Relaxed structures: Sn5S6Se4

One point defect at a time was put into Sn5S6Se4: S vacancy (site 2 of 6); Sn vacancy (site 1 of 5); Sn vacancy (site 2 of 5). The perfect cell has 45 atoms. Its lattice was held, and the atoms relaxed.

Sn5S6Se4 (P3m1), relaxed in r2SCAN+D3(BJ):
{"group": "P3m1", "cell": {"a": 3.726, "c": 30.302}, "sites": [["S", "1b", "1/3", "2/3", 0.048], ["S", "1b", "1/3", "2/3", 0.2413], ["S", "1b", "1/3", "2/3", 0.6536], ["S", "1b", "1/3", "2/3", 0.8552], ["S", "1c", "2/3", "1/3", 0.1463], ["S", "1c", "2/3", "1/3", 0.9531], ["Se", "1b", "1/3", "2/3", 0.4487], ["Se", "1c", "2/3", "1/3", 0.3428], ["Se", "1c", "2/3", "1/3", 0.553], ["Se", "1c", "2/3", "1/3", 0.7548], ["Sn", "1a", 0, 0, 0.0005], ["Sn", "1a", 0, 0, 0.1937], ["Sn", "1a", 0, 0, 0.3957], ["Sn", "1a", 0, 0, 0.6058], ["Sn", "1a", 0, 0, 0.8075]]}

Sn5S6Se4 (P3m1), relaxed in rVV10:
{"group": "P3m1", "cell": {"a": 3.819, "c": 29.62}, "sites": [["S", "1b", "1/3", "2/3", 0.0501], ["S", "1b", "1/3", "2/3", 0.2428], ["S", "1b", "1/3", "2/3", 0.6562], ["S", "1b", "1/3", "2/3", 0.858], ["S", "1c", "2/3", "1/3", 0.1438], ["S", "1c", "2/3", "1/3", 0.9512], ["Se", "1b", "1/3", "2/3", 0.4507], ["Se", "1c", "2/3", "1/3", 0.3397], ["Se", "1c", "2/3", "1/3", 0.5511], ["Se", "1c", "2/3", "1/3", 0.7531], ["Sn", "1a", 0, 0, 0.0006], ["Sn", "1a", 0, 0, 0.1931], ["Sn", "1a", 0, 0, 0.3951], ["Sn", "1a", 0, 0, 0.6063], ["Sn", "1a", 0, 0, 0.8082]]}

A neutral S vacancy (site 2 of 6) in Sn5S6Se4 (P3m1), 45-atom cell, relaxed in r2SCAN+D3(BJ):
44
Lattice="0 6.4544 0 -5.5897 -3.2272 0 0 0 30.3017" pbc="T T T"
Sn -3.926 -0.122 0.001
Sn -2.067 3.112 0.001
S -0.192 2.012 1.424
S -3.941 2.051 1.424
S -2.062 5.261 1.447
S -5.478 0.675 4.35
S -2.152 1.369 4.35
Sn -5.367 3.353 5.269
Sn -3.68 0.305 6.053
Sn -1.574 3.111 6.053
Se -1.6 5.528 7.084
Se -5.339 -1.12 7.525
Se -3.638 2.387 7.525
S -5.416 1.18 10.492
S -1.684 1.17 10.492
S -3.539 4.408 10.498
Sn -3.548 0.1 11.942
Sn -5.418 3.324 11.941
Sn -1.685 3.328 11.942
Se -5.417 -0.979 13.539
Se -3.554 2.249 13.539
Se -1.692 5.475 13.547
Se -5.548 1.097 16.704
Se -1.821 1.098 16.704
Se -3.685 4.324 16.704
Sn -3.69 0.019 18.311
Sn -5.553 3.246 18.31
Sn -1.827 3.246 18.311
Se -5.559 -1.061 19.914
Se -3.696 2.167 19.914
Se -1.832 5.394 19.914
S -1.967 1.014 22.987
S -3.83 4.241 22.988
S -0.103 4.24 22.987
Sn -3.834 -0.065 24.429
Sn -1.971 3.162 24.429
Sn -0.108 6.389 24.427
S -3.839 2.084 25.866
S -0.112 2.084 25.866
S -1.974 5.312 25.865
S -3.91 4.194 28.846
S -2.07 0.959 28.858
S -0.202 4.178 28.858
Sn -0.198 6.338 30.275

A neutral S vacancy (site 2 of 6) in Sn5S6Se4 (P3m1), 45-atom cell, relaxed in rVV10:
44
Lattice="0 6.6141 0 -5.728 -3.3071 0 0 0 29.6196" pbc="T T T"
Sn -4.027 -0.133 0.009
Sn -2.127 3.189 0.009
S -0.196 2.043 1.45
S -4.055 2.112 1.45
S -2.12 5.387 1.486
S -5.614 0.681 4.184
S -2.215 1.408 4.184
Sn -5.529 3.419 5.056
Sn -3.765 0.311 5.926
Sn -1.611 3.194 5.926
Se -1.623 5.674 6.975
Se -5.469 -1.179 7.397
Se -3.753 2.463 7.397
S -5.54 1.219 10.159
S -1.712 1.203 10.159
S -3.607 4.529 10.172
Sn -3.624 0.109 11.643
Sn -5.544 3.411 11.642
Sn -1.715 3.417 11.643
Se -5.543 -0.999 13.276
Se -3.634 2.309 13.276
Se -1.726 5.615 13.29
Se -5.681 1.126 16.263
Se -1.863 1.127 16.263
Se -3.772 4.434 16.263
Sn -3.782 0.019 17.911
Sn -5.69 3.326 17.909
Sn -1.872 3.325 17.911
Se -5.701 -1.09 19.552
Se -3.792 2.218 19.552
Se -1.882 5.525 19.551
S -2.015 1.041 22.431
S -3.921 4.348 22.433
S -0.103 4.345 22.431
Sn -3.93 -0.066 23.903
Sn -2.02 3.24 23.903
Sn -0.112 6.547 23.899
S -3.939 2.134 25.365
S -0.119 2.132 25.365
S -2.024 5.443 25.363
S -4.001 4.301 28.134
S -2.132 0.982 28.155
S -0.214 4.273 28.155
Sn -0.206 6.492 29.582

A neutral Sn vacancy (site 1 of 5) in Sn5S6Se4 (P3m1), 45-atom cell, relaxed in r2SCAN+D3(BJ):
44
Lattice="0 6.4544 0 -5.5897 -3.2272 0 0 0 30.3017" pbc="T T T"
Sn -3.734 0.002 0.265
Sn -1.87 3.231 0.265
S -2.065 -1.163 2.129
S -3.566 2.058 2.129
S -0.026 2.368 2.129
S -3.286 -1.87 3.624
S -2.351 1.356 3.629
S -0.025 3.779 3.624
Sn -0.018 0.009 5.229
Sn -3.747 0.012 5.361
Sn -1.884 3.238 5.361
Se -1.844 -1.045 6.916
Se -0.018 2.118 6.916
Se -3.783 2.183 6.921
S -3.731 -2.148 10.224
S -1.87 1.079 10.224
S -0.006 4.304 10.224
Sn -3.732 0.002 11.685
Sn -0.006 0.002 11.681
Sn -1.869 3.23 11.685
Se -1.868 -1.073 13.284
Se -3.733 2.154 13.284
Se -0.006 2.152 13.284
Se -3.729 -2.151 16.719
Se -1.866 1.076 16.719
Se -0.003 4.304 16.719
Sn -3.729 0.001 18.335
Sn -0.003 0.001 18.335
Sn -1.866 3.228 18.335
Se -1.866 -1.075 19.94
Se -3.729 2.152 19.94
Se -0.003 2.152 19.94
S -5.579 1.068 23.312
S -1.853 1.069 23.312
S -3.716 4.296 23.312
Sn -3.716 -0.007 24.765
Sn -5.579 3.22 24.765
Sn -1.853 3.22 24.765
S -5.579 -1.083 26.202
S -3.717 2.145 26.202
S -1.852 5.372 26.202
S -3.845 -2.214 29.548
S -0.006 4.436 29.548
S -1.757 1.013 29.553

A neutral Sn vacancy (site 1 of 5) in Sn5S6Se4 (P3m1), 45-atom cell, relaxed in rVV10:
44
Lattice="0 6.6141 0 -5.728 -3.3071 0 0 0 29.6196" pbc="T T T"
Sn -3.811 -0.005 0.092
Sn -1.902 3.301 0.092
S -2.183 -1.208 2.047
S -3.613 2.085 2.044
S -0.046 2.493 2.047
S -3.459 -1.942 3.496
S -2.359 1.361 3.515
S -0.048 3.965 3.496
Sn -3.853 0.022 5.324
Sn -0.025 0.013 5.342
Sn -1.946 3.324 5.324
Se -1.942 -1.087 6.951
Se -3.847 2.22 6.968
Se -0.03 2.224 6.951
S -3.838 -2.195 9.962
S -1.927 1.111 9.962
S -0.019 4.42 9.962
Sn -3.837 0.009 11.459
Sn -0.018 0.01 11.455
Sn -1.927 3.317 11.459
Se -1.926 -1.093 13.097
Se -3.836 2.214 13.096
Se -0.017 2.213 13.097
Se -5.717 1.095 16.286
Se -1.898 1.095 16.286
Se -3.808 4.402 16.286
Sn -3.807 -0.008 17.944
Sn -5.716 3.299 17.945
Sn -1.897 3.299 17.944
Se -5.716 -1.11 19.587
Se -3.806 2.196 19.587
Se -1.897 5.504 19.587
S -5.709 1.086 22.686
S -1.893 1.092 22.686
S -3.796 4.399 22.686
Sn -3.799 -0.012 24.169
Sn -5.708 3.295 24.164
Sn -1.89 3.295 24.169
S -5.708 -1.12 25.632
S -3.804 2.195 25.632
S -1.885 5.502 25.632
S -1.787 1.031 28.687
S -5.719 1.23 28.685
S -3.926 4.336 28.685

A neutral Sn vacancy (site 2 of 5) in Sn5S6Se4 (P3m1), 45-atom cell, relaxed in r2SCAN+D3(BJ):
44
Lattice="0 6.4544 0 -5.5897 -3.2272 0 0 0 30.3017" pbc="T T T"
Sn -3.569 -0.283 0.103
Sn -5.417 2.945 0.064
Sn -1.699 2.931 0.064
S -5.442 -1.374 1.516
S -3.56 1.885 1.516
S -1.68 5.081 1.53
S -3.59 -0.271 4.248
S -1.437 2.697 4.795
S -5.083 2.835 4.795
Sn -1.682 5.082 5.169
Sn -4.169 0.064 6.583
Se -0.889 2.236 6.895
Se -4.411 2.591 6.895
Se -2.197 -1.075 7.665
S -3.919 -2.251 10.403
S -2.039 1.004 10.403
S -0.157 4.202 10.391
Sn -3.903 -0.09 11.862
Sn -0.164 -0.09 11.855
Sn -2.033 3.126 11.855
Se -2.026 5.281 13.441
Se -3.894 2.056 13.465
Se -0.167 2.057 13.465
Se -5.581 0.879 16.673
Se -1.855 0.878 16.672
Se -3.717 4.107 16.672
Sn -3.713 -0.199 18.281
Sn -5.577 3.028 18.281
Sn -1.85 3.028 18.281
Se -5.574 -1.277 19.886
Se -3.71 1.95 19.886
Se -1.847 5.177 19.887
S -5.482 0.821 23.014
S -1.757 0.822 23.014
S -3.62 4.05 23.014
Sn -3.617 -0.255 24.456
Sn -5.48 2.972 24.454
Sn -1.753 2.972 24.454
S -5.479 -1.333 25.895
S -3.614 1.896 25.895
S -1.75 5.121 25.894
S -5.423 0.787 28.941
S -1.712 0.772 28.938
S -3.554 4.037 28.938

A neutral Sn vacancy (site 2 of 5) in Sn5S6Se4 (P3m1), 45-atom cell, relaxed in rVV10:
44
Lattice="0 6.6141 0 -5.728 -3.3071 0 0 0 29.6196" pbc="T T T"
Sn -3.637 -0.302 0.103
Sn -5.519 3.01 0.061
Sn -1.718 2.98 0.061
S -5.556 -1.43 1.548
S -3.619 1.925 1.548
S -1.696 5.192 1.577
S -3.817 -0.198 4.158
S -1.524 2.774 4.659
S -5.244 2.944 4.659
Sn -1.803 5.254 4.896
Sn -4.321 0.093 6.57
Se -1.032 2.37 6.812
Se -4.648 2.72 6.812
Se -2.23 -1.114 7.51
S -2.03 1.012 10.069
S -3.971 4.264 10.069
S -0.096 4.268 10.051
Sn -3.95 -0.121 11.565
Sn -2.029 3.165 11.564
Sn -0.107 6.494 11.564
Se -3.935 2.07 13.215
Se -0.111 2.078 13.215
Se -2.021 5.379 13.173
Se -1.915 0.907 16.217
Se -3.822 4.217 16.217
Se -0.007 4.217 16.219
Sn -3.818 -0.197 17.868
Sn -1.91 3.112 17.868
Sn -0.001 6.417 17.868
Se -5.722 -1.303 19.511
Se -3.812 2.005 19.511
Se -1.904 5.312 19.514
S -5.622 0.844 22.449
S -1.807 0.846 22.45
S -3.716 4.154 22.45
Sn -3.709 -0.26 23.922
Sn -5.619 3.047 23.919
Sn -1.8 3.047 23.919
S -5.615 -1.366 25.388
S -3.704 1.944 25.388
S -1.792 5.248 25.384
S -5.54 0.797 28.236
S -1.735 0.769 28.227
S -3.613 4.13 28.227
